GdAuZn2Ga (I-4m2)

This crystal was derived from LaAuZn2In (I-4m2) by replacing In by Ga, then replacing La by Gd.

How was it computed?
The geometry is from PBEsol (420 eV cutoff) under symmetry constraints. Values from the hybrid HSE06 and the machine-learned potential SevenNet-l3i5 follow a separate relaxation.

Computing times, on virtual CPUs of a shared AMD EPYC server
Method | k-points | One run
PBEsol | 8×8×8 | 2 min on 1 CPU
r2SCAN | 8×8×8 | 81 s on 1 CPU
HSE06 | 7×7×7 | 2.4 min on 8 CPUs
SevenNet-l3i5 | n/a | under 1 s on 1 CPU
One run is the wall time to compute the 5-atom cell from scratch, at fixed geometry with those k-points, plus any analysis of its bands, orbitals and charges, which differs between methods.

PBEsol: This metal's shear constants change too much with the k-mesh or smearing to give. PBEsol: Without U the 4f levels lie too near the Fermi level. HSE06: An open 4f shell can settle in one of several states, which need not be the lowest. HSE06 tends to make a metal's bands too wide and its moments too large, so a GGA is often nearer to measurement. Bulk GdAuZn2Ga was computed with parallel spins. At its relaxed geometry under PBEsol, the lower of two antiparallel starts ends within 15 meV per magnetic atom, so the true order is left open.

Where are the atoms?
The crystal is tetragonal (I-4m2). Its primitive cell in JSON:
{"lattice_angstrom": [[4.1371, 0.0001, 0.0], [-0.0001, -4.1371, 0.0], [2.0686, 2.0686, -5.3671]], "species": ["Zn", "Zn", "Ga", "Gd", "Au"], "fractional": [[0.3899, 0.6101, 0.2201], [0.6101, 0.3899, 0.7799], [0.25, 0.25, 0.5], [0.0, 0.0, 0.0], [0.75, 0.75, 0.5]]}

What is known of its stability?
At 0 K, PBEsol finds no imaginary vibration at the zone centre, though SevenNet-l3i5 finds a vibration that is very soft or unstable.

What does the calculation predict?
Formation energy (eV/atom): PBEsol gives −0.471, HSE06 gives −0.455, SevenNet-l3i5 gives −0.482
Spin moment per atom (μB): PBEsol gives 1.44, HSE06 gives 1.46
Volume per atom (Å³): PBEsol gives 18.37, HSE06 gives 19.21, SevenNet-l3i5 gives 19.44
Bulk modulus (GPa): PBEsol gives 94, HSE06 gives 83

It has no band gap in PBEsol. It has none in HSE06 either.